Relaxed structures: ZrRuFeSn

One point defect at a time was put into ZrRuFeSn: Sn vacancy; Fe-on-Sn antisite. The perfect cell has 32 atoms. Its lattice was held, and the atoms relaxed.

ZrRuFeSn (F-43m), relaxed in r2SCAN+rVV10:
{"group": "F-43m", "cell": {"a": 6.315}, "sites": [["Fe", "4d", 0.25, 0.25, 0.75], ["Ru", "4c", 0.25, 0.25, 0.25], ["Sn", "4b", 0, 0, 0.5], ["Zr", "4a", 0, 0, 0]]}

A neutral Sn vacancy in ZrRuFeSn (F-43m), 32-atom cell, spin-polarized, relaxed in r2SCAN:
{"group": "F-43m", "cell": {"a": 12.667}, "sites": [["Fe", "16e", 0.1269, 0.1269, 0.1269], ["Fe", "16e", 0.1287, 0.1287, 0.6287], ["Ru", "16e", 0.1245, 0.1245, 0.3755], ["Ru", "16e", 0.1261, 0.1261, 0.8739], ["Sn", "4c", 0.25, 0.25, 0.25], ["Sn", "24f", 0, 0, 0.2505], ["Zr", "4a", 0, 0, 0], ["Zr", "4b", 0, 0, 0.5], ["Zr", "24g", 0.0055, 0.25, 0.75]]}

A neutral Sn vacancy in ZrRuFeSn (F-43m), 32-atom cell, spin-polarized, relaxed in PBEsol:
{"group": "F-43m", "cell": {"a": 12.585}, "sites": [["Fe", "16e", 0.125, 0.125, 0.625], ["Fe", "16e", 0.1254, 0.1254, 0.1254], ["Ru", "16e", 0.1249, 0.1249, 0.3751], ["Ru", "16e", 0.1261, 0.1261, 0.8739], ["Sn", "4c", 0.25, 0.25, 0.25], ["Sn", "24f", 0, 0, 0.2493], ["Zr", "4a", 0, 0, 0], ["Zr", "4b", 0, 0, 0.5], ["Zr", "24g", 0.0045, 0.25, 0.75]]}

A neutral Sn vacancy in ZrRuFeSn (F-43m), 32-atom cell, spin-polarized, relaxed in r2SCAN+rVV10:
{"group": "F-43m", "cell": {"a": 12.629}, "sites": [["Fe", "16e", 0.1269, 0.1269, 0.1269], ["Fe", "16e", 0.1287, 0.1287, 0.6287], ["Ru", "16e", 0.1245, 0.1245, 0.3755], ["Ru", "16e", 0.1262, 0.1262, 0.8738], ["Sn", "4c", 0.25, 0.25, 0.25], ["Sn", "24f", 0, 0, 0.2505], ["Zr", "4a", 0, 0, 0], ["Zr", "4b", 0, 0, 0.5], ["Zr", "24g", 0.0054, 0.25, 0.75]]}

A neutral Fe-on-Sn antisite in ZrRuFeSn (F-43m), 32-atom cell, spin-polarized, relaxed in r2SCAN (doubtful):
{"group": "F-43m", "cell": {"a": 12.667}, "sites": [["Fe", "4d", 0.25, 0.25, 0.75], ["Fe", "16e", 0.1244, 0.1244, 0.1244], ["Fe", "16e", 0.1286, 0.1286, 0.6286], ["Ru", "16e", 0.1249, 0.1249, 0.3751], ["Ru", "16e", 0.1285, 0.1285, 0.8715], ["Sn", "4c", 0.25, 0.25, 0.25], ["Sn", "24f", 0, 0, 0.2495], ["Zr", "4a", 0, 0, 0], ["Zr", "4b", 0, 0, 0.5], ["Zr", "24g", 0.0012, 0.25, 0.75]]}

A neutral Fe-on-Sn antisite in ZrRuFeSn (F-43m), 32-atom cell, spin-polarized, relaxed in PBEsol:
{"group": "F-43m", "cell": {"a": 12.585}, "sites": [["Fe", "4d", 0.25, 0.25, 0.75], ["Fe", "16e", 0.1244, 0.1244, 0.1244], ["Fe", "16e", 0.1288, 0.1288, 0.6288], ["Ru", "16e", 0.1245, 0.1245, 0.3755], ["Ru", "16e", 0.1278, 0.1278, 0.8722], ["Sn", "4c", 0.25, 0.25, 0.25], ["Sn", "24f", 0, 0, 0.2494], ["Zr", "4a", 0, 0, 0], ["Zr", "4b", 0, 0, 0.5], ["Zr", "24g", 0.0018, 0.25, 0.75]]}

A neutral Fe-on-Sn antisite in ZrRuFeSn (F-43m), 32-atom cell, spin-polarized, relaxed in r2SCAN+rVV10 (doubtful):
{"group": "F-43m", "cell": {"a": 12.629}, "sites": [["Fe", "4d", 0.25, 0.25, 0.75], ["Fe", "16e", 0.1244, 0.1244, 0.1244], ["Fe", "16e", 0.1285, 0.1285, 0.6285], ["Ru", "16e", 0.1249, 0.1249, 0.3751], ["Ru", "16e", 0.1284, 0.1284, 0.8716], ["Sn", "4c", 0.25, 0.25, 0.25], ["Sn", "24f", 0, 0, 0.2495], ["Zr", "4a", 0, 0, 0], ["Zr", "4b", 0, 0, 0.5], ["Zr", "24g", 0.0012, 0.25, 0.75]]}
